Relaxed structures: CuFeF4

In CuFeF4, every F atom was replaced by H, Cl or Br. Each began in the structure of CuFeF4, and the atoms and the lattice relaxed within its symmetry.

CuFeH4 (Cmmm), spin-polarized, unstable to distortion according to a learned potential, relaxed in PBEsol (Quantum ESPRESSO):
{"group": "Cmmm", "cell": {"a": 5.588, "b": 5.901, "c": 2.461}, "sites": [["Cu", "2a", 0, 0, 0], ["Fe", "2c", 0, 0.5, 0.5], ["H", "4h", 0.2047, 0, 0.5], ["H", "4i", 0, 0.3093, 0]]}
